Relaxed structures: InAlN2

In InAlN2, every Al atom was replaced by B, Sc or Ga. Each began in the structure of InAlN2, and the atoms and the lattice relaxed within its symmetry.

InBN2 (P3m1), unstable to distortion according to a learned potential, relaxed in LDA (VASP):
{"group": "P3m1", "cell": {"a": 3.013, "c": 5.16}, "sites": [["B", "1a", 0, 0, 0.5228], ["In", "1c", "2/3", "1/3", 0.0134], ["N", "1a", 0, 0, 0.8034], ["N", "1c", "2/3", "1/3", 0.4205]]}

InBN2 (P3m1), unstable to distortion according to a learned potential, relaxed in LAK (VASP):
{"group": "P3m1", "cell": {"a": 3.114, "c": 5.205}, "sites": [["B", "1a", 0, 0, 0.527], ["In", "1c", "2/3", "1/3", 0.0083], ["N", "1a", 0, 0, 0.8059], ["N", "1c", "2/3", "1/3", 0.4188]]}

InScN2 (P3m1), relaxed in LDA (VASP):
{"group": "P3m1", "cell": {"a": 3.511, "c": 5.399}, "sites": [["In", "1c", "2/3", "1/3", 0.9968], ["N", "1a", 0, 0, 0.8756], ["N", "1c", "2/3", "1/3", 0.397], ["Sc", "1a", 0, 0, 0.4907]]}

InGaN2 (P3m1), relaxed in LAK (VASP):
{"group": "P3m1", "cell": {"a": 3.402, "c": 5.565}, "sites": [["Ga", "1a", 0, 0, 0.5062], ["In", "1c", "2/3", "1/3", 0.0015], ["N", "1a", 0, 0, 0.855], ["N", "1c", "2/3", "1/3", 0.3973]]}

InScN2 (P3m1), held on the lattice of InAlN2, relaxed in LDA (VASP):
{"group": "P3m1", "cell": {"a": 3.283, "c": 5.412}, "sites": [["In", "1c", "2/3", "1/3", 0.0064], ["N", "1a", 0, 0, 0.8672], ["N", "1c", "2/3", "1/3", 0.3875], ["Sc", "1a", 0, 0, 0.4988]]}

InScN2 (P3m1), held on the lattice of InAlN2, relaxed in LAK (VASP):
{"group": "P3m1", "cell": {"a": 3.339, "c": 5.494}, "sites": [["In", "1c", "2/3", "1/3", 0.0056], ["N", "1a", 0, 0, 0.8684], ["N", "1c", "2/3", "1/3", 0.3874], ["Sc", "1a", 0, 0, 0.4987]]}
